Crystal record: Na2MnSnS4 (I-4)

Na2MnSnS4 was modelled from Na2MnSnSe4 (I-4) by replacing Se by S.

Structure relaxed by PBEsol in the program VASP. Also run on that structure: the hybrid HSE06 (VASP). Relaxed separately: the machine-learned potential PET-OMat-S+D3(BJ).

Computing times, on virtual CPUs of a shared Intel Xeon server
Method | k-points | One run
PBEsol (VASP) | 4×4×3 | not given
r2SCAN (VASP) | 4×4×3 | not given
HSE06 (VASP) | 2×2×2 | not given
DD-PBE0 (VASP) | 2×2×2 | not given
PET-OMat-S+D3(BJ) | n/a | under 1 s on 1 CPU
PBEsol+DMFT (w2dynamics) | 6×6×6 | 6.9 min on 8 CPUs
One run is the wall time to compute the 16-atom cell from scratch, at fixed geometry with those k-points, plus any analysis of its bands, orbitals and charges, which differs between methods. One run of DD-PBE0 (VASP) leaves out the run for its permittivity. DMFT's k-points and times are for primitive cells, which can have fewer atoms, and one run covers its bands and all the iterations of its loop.

The formation energy's elemental references include antiferromagnetic fcc Mn and the S8 molecule. Optical values are for the mean permittivity over polarisations, from direct transitions, broadened by 0.1 eV or more, and lack excitons, local fields and phonons. They have a k-mesh of their own (6×6×4), which can leave them a few per cent off. For HSE06 they come from the transitions of PBEsol, all moved by the difference between the direct gaps, which can jump by a few tenths of an eV where that gap changes its k-point or its bands. The onset of absorption is not the band gap. In tests on known crystals, it was typically 23% too low in PBEsol and 8% too low in r2SCAN, but 9% too high with the hybrid HSE06. Where d or f shells are partly filled, semilocal DFT can put their empty levels several eV too low, or make an insulator a metal, and the spectrum is then far off. Bulk Na2MnSnS4 was computed with one antiparallel order, which can lower its symmetry. At its relaxed geometry under PBEsol, the parallel order ends about 25 meV per magnetic atom higher, and no other order was tried. A review of the runs doubts the onset of strong absorption (10 per μm) from HSE06 (VASP) and DD-PBE0 (VASP), as the result may have an error that comes from the set-up or the analysis.

The crystal is tetragonal (I-4). Its 16-atom cell in POSCAR format:
Na2MnSnS4
1.0
0 6.4526 0
-6.4526 0 0
0 0 9.4703
Na Mn S Sn
4 2 8 2
Direct
0 0 0
0 0.5 0.25
0.5 0.5 0.5
0.5 0 0.75
0 0 0.5
0.5 0.5 0
0.801 0.7473 0.616
0.2473 0.699 0.884
0.699 0.7527 0.116
0.2527 0.801 0.384
0.301 0.2473 0.116
0.7473 0.199 0.384
0.199 0.2527 0.616
0.7527 0.301 0.884
0.5 0 0.25
0 0.5 0.75

Band gap (eV): PBEsol gives 1.09, HSE06 gives 2.77
Formation energy (eV/atom): PBEsol gives −0.754, PET-OMat-S+D3(BJ) gives −0.899
Volume per atom (Å³): PBEsol gives 24.64, PET-OMat-S+D3(BJ) gives 23.84
Onset of strong absorption (10 per μm), in eV: PBEsol gives 2.69, HSE06 gives 2.99

In PBEsol the gap is indirect; the valence edge is mainly Mn d and S p; the conduction edge is mainly Mn d and S p. Dynamical mean-field theory (PBEsol+DMFT in w2dynamics; U = 6 eV and J = 0.76 eV on Mn d; a static U of 3 eV on S p) describes the paramagnet at 600 K. Such results depend on U and J, and a gap is typically 0.6 eV off. The paramagnet is an insulator, whose states are 32% Mn d just below the gap and 3% just above. It has a gap of about 2.0 eV and unscreened d moments of up to 4.7 μB.

At 0 K, PET-OMat-S+D3(BJ) finds almost no stiffness against one strain.